Relaxed structures: GeSb2S4

Biaxial strain was applied to GeSb2S4 in the (0001) plane. Positive strain is tensile. The atoms and the rest of the lattice relaxed, so that the only stress is the imposed one.

GeSb2S4 (R3m), -1.5% biaxial strain in the (0001) plane, relaxed in rev-vdW-DF2 (VASP):
{"group": "R3m", "cell": {"a": 3.805, "c": 38.339}, "sites": [["Ge", "3a", 0, 0, 0.5675], ["S", "3a", 0, 0, 0.1335], ["S", "3a", 0, 0, 0.2913], ["S", "3a", 0, 0, 0.7121], ["S", "3a", 0, 0, 0.8693], ["Sb", "3a", 0, 0, 0.4282], ["Sb", "3a", 0, 0, 0.9981]]}

GeSb2S4 (R3m), -1.5% biaxial strain in the (0001) plane, relaxed in LDA (SIESTA):
{"group": "R3m", "cell": {"a": 3.774, "c": 36.378}, "sites": [["Ge", "3a", 0, 0, 0.4324], ["S", "3a", 0, 0, 0.1327], ["S", "3a", 0, 0, 0.2876], ["S", "3a", 0, 0, 0.7132], ["S", "3a", 0, 0, 0.8614], ["Sb", "3a", 0, 0, 0.0033], ["Sb", "3a", 0, 0, 0.5693]]}

GeSb2S4 (R3m), -0.75% biaxial strain in the (0001) plane, relaxed in rev-vdW-DF2 (VASP):
{"group": "R3m", "cell": {"a": 3.834, "c": 38.021}, "sites": [["Ge", "3a", 0, 0, 0.5674], ["S", "3a", 0, 0, 0.1337], ["S", "3a", 0, 0, 0.2913], ["S", "3a", 0, 0, 0.7121], ["S", "3a", 0, 0, 0.8692], ["Sb", "3a", 0, 0, 0.4283], ["Sb", "3a", 0, 0, 0.9981]]}

GeSb2S4 (R3m), -0.75% biaxial strain in the (0001) plane, relaxed in LDA (SIESTA):
{"group": "R3m", "cell": {"a": 3.803, "c": 36.12}, "sites": [["Ge", "3a", 0, 0, 0.5674], ["S", "3a", 0, 0, 0.1386], ["S", "3a", 0, 0, 0.2869], ["S", "3a", 0, 0, 0.7124], ["S", "3a", 0, 0, 0.8672], ["Sb", "3a", 0, 0, 0.4308], ["Sb", "3a", 0, 0, 0.9968]]}

GeSb2S4 (R3m), +0.75% biaxial strain in the (0001) plane, relaxed in rev-vdW-DF2 (VASP):
{"group": "R3m", "cell": {"a": 3.892, "c": 37.372}, "sites": [["Ge", "3a", 0, 0, 0.4328], ["S", "3a", 0, 0, 0.131], ["S", "3a", 0, 0, 0.2879], ["S", "3a", 0, 0, 0.7088], ["S", "3a", 0, 0, 0.8661], ["Sb", "3a", 0, 0, 0.002], ["Sb", "3a", 0, 0, 0.5713]]}

GeSb2S4 (R3m), +0.75% biaxial strain in the (0001) plane, relaxed in LDA (SIESTA):
{"group": "R3m", "cell": {"a": 3.861, "c": 35.589}, "sites": [["Ge", "3a", 0, 0, 0.5671], ["S", "3a", 0, 0, 0.1385], ["S", "3a", 0, 0, 0.2872], ["S", "3a", 0, 0, 0.7124], ["S", "3a", 0, 0, 0.867], ["Sb", "3a", 0, 0, 0.4309], ["Sb", "3a", 0, 0, 0.9968]]}

GeSb2S4 (R3m), +1.5% biaxial strain in the (0001) plane, relaxed in rev-vdW-DF2 (VASP):
{"group": "R3m", "cell": {"a": 3.921, "c": 37.059}, "sites": [["Ge", "3a", 0, 0, 0.567], ["S", "3a", 0, 0, 0.134], ["S", "3a", 0, 0, 0.2912], ["S", "3a", 0, 0, 0.7121], ["S", "3a", 0, 0, 0.8689], ["Sb", "3a", 0, 0, 0.4288], ["Sb", "3a", 0, 0, 0.998]]}

GeSb2S4 (R3m), +1.5% biaxial strain in the (0001) plane, relaxed in LDA (SIESTA):
{"group": "R3m", "cell": {"a": 3.889, "c": 35.319}, "sites": [["Ge", "3a", 0, 0, 0.433], ["S", "3a", 0, 0, 0.133], ["S", "3a", 0, 0, 0.2876], ["S", "3a", 0, 0, 0.7126], ["S", "3a", 0, 0, 0.8615], ["Sb", "3a", 0, 0, 0.0031], ["Sb", "3a", 0, 0, 0.569]]}

GeSb2S4 (R3m), +1.5% biaxial strain in the (0001) plane, other dimensions held, relaxed in rev-vdW-DF2 (VASP):
{"group": "R3m", "cell": {"a": 3.921, "c": 37.667}, "sites": [["Ge", "3a", 0, 0, 0.5673], ["S", "3a", 0, 0, 0.1327], ["S", "3a", 0, 0, 0.2922], ["S", "3a", 0, 0, 0.7119], ["S", "3a", 0, 0, 0.8696], ["Sb", "3a", 0, 0, 0.428], ["Sb", "3a", 0, 0, 0.9983]]}

GeSb2S4 (R3m), +1.5% biaxial strain in the (0001) plane, other dimensions held, relaxed in LDA (SIESTA):
{"group": "R3m", "cell": {"a": 3.889, "c": 35.847}, "sites": [["Ge", "3a", 0, 0, 0.4328], ["S", "3a", 0, 0, 0.1325], ["S", "3a", 0, 0, 0.2878], ["S", "3a", 0, 0, 0.7119], ["S", "3a", 0, 0, 0.8625], ["Sb", "3a", 0, 0, 0.0029], ["Sb", "3a", 0, 0, 0.5696]]}
